Crystal record: WHf3Se7Te (P3m1)

WHf3Se7Te was modelled from WMo3Se7Te (P3m1; itself made from MoSe2 by substitution) by replacing Mo by Nb, then replacing Nb by Hf.

We optimised the atoms and lattice with plane-wave rev-vdW-DF2 in VASP, keeping the symmetry. We then ran LAK (VASP) on the result.

Computing times, on virtual CPUs of a shared server
Method | k-points | Work | Runs | Total CPU time
rev-vdW-DF2 (VASP) | 11×11×1 | 6 cells of 12 atoms, relaxed | 49 | 40 h
This crystal was computed as one of a series. A total includes any relaxation, mostly from another method's geometry, and further runs for band edges, spin states, other properties or references, whose cells and meshes can differ.

The density of states is a broadened average over interpolated bands, and can be 20% or more from the value at the Fermi level itself.

The crystal is trigonal (P3m1). Its primitive cell in extended XYZ format, in Å:
12
Lattice="1.7856 3.0928 0 -3.5712 0 0 0 0 26.3525" pbc="T T T"
Se 0 2.062 11.33
Se 0 0 5.02
Se 0 2.062 8.135
Se 0 0 1.617
Se 0 2.062 24.818
Se 0 0 18.307
Se 0 2.062 21.415
Hf 0 2.062 3.313
Hf 0 0 23.12
Hf 0 2.062 16.678
Te 0 0 14.629
W 0 0 9.732

Property | rev-vdW-DF2 | LAK
Formation energy (eV/atom) | −0.897 | n/a
Volume per atom (Å³) | 24.25 | n/a
Density of states within 0.4 eV of E_F (states/eV per atom) | 0.31 | 0.23

It has no band gap in rev-vdW-DF2, and the states at the Fermi level are mainly Hf d and Te p.